Crystal record: K4Rb2Au4BrCl (I-4m2)

K4Rb2Au4BrCl was derived from Cs3Au2Br (P4/mmm) by replacing 50% of the Br by Cl in an ordered pattern, then replacing Cs by Rb, then replacing 66.7% of the Rb by K in an ordered pattern.

Structure relaxed by r2SCAN in our DFT code. Also run on that structure: the hybrid HSE06 (VASP). Relaxed separately: PBEsol (our DFT code).

Computing times, on virtual CPUs of a shared AMD EPYC server
Method | k-points | One run
r2SCAN (our DFT code) | 4×4×4 | 95 s on 1 CPU
PBEsol (our DFT code) | 4×4×4 | 46 s on 1 CPU
r2SCAN+D4 (our DFT code) | 4×4×4 | 48 s on 1 CPU
mBEEF (VASP) | 4×4×4 | not given
HSE06 (VASP) | 2×2×2 | not given
DD-RSH-CAM (VASP) | 2×2×2 | not given
One run is the wall time to compute the 12-atom cell from scratch, at fixed geometry with those k-points, plus any analysis of its bands, orbitals and charges, which differs between methods. One run of DD-RSH-CAM (VASP) leaves out the run for its permittivity.

The formation energy's elemental references include the Br2 molecule.

The crystal is tetragonal (I-4m2). Its primitive cell in fractional coordinates:
a, b, c = 5.608, 5.608, 12.607 Å; α, β, γ = 102.85°, 102.85°, 90°
Cl 0.25 0.75 0.5
Br 0.75 0.25 0.5
K 0 0 0
K 0.5 0.5 0
K 0.6686 0.6686 0.3372
K 0.3314 0.3314 0.6628
Rb 0.1681 0.1681 0.3362
Rb 0.8319 0.8319 0.6638
Au 0.0788 0.5788 0.1577
Au 0.5787 0.0787 0.1575
Au 0.4212 0.9212 0.8423
Au 0.9213 0.4213 0.8425

Property | r2SCAN | HSE06 | PBEsol
Band gap (eV) | 0.71 | 0.60 | 0.26
Formation energy (eV/atom) | −0.897 | n/a | −0.690
Volume per atom (Å³) | 31.36 | n/a | 30.11
Harmonic-mean electron mass (m_e) | 0.353 | n/a | n/a
Harmonic-mean hole mass (m_e) | 0.29 | n/a | n/a

In r2SCAN the gap is indirect; the valence edge is mainly Au s. The hybrid DD-RSH-CAM in the program VASP disagrees on the band gap, giving 1.18 eV. mBEEF typically makes a semiconductor's gap 0.5 eV too narrow. mBEEF in the program VASP disagrees on the band gap, giving 1.02 eV.

At 0 K, r2SCAN finds a vibration that is very soft or unstable.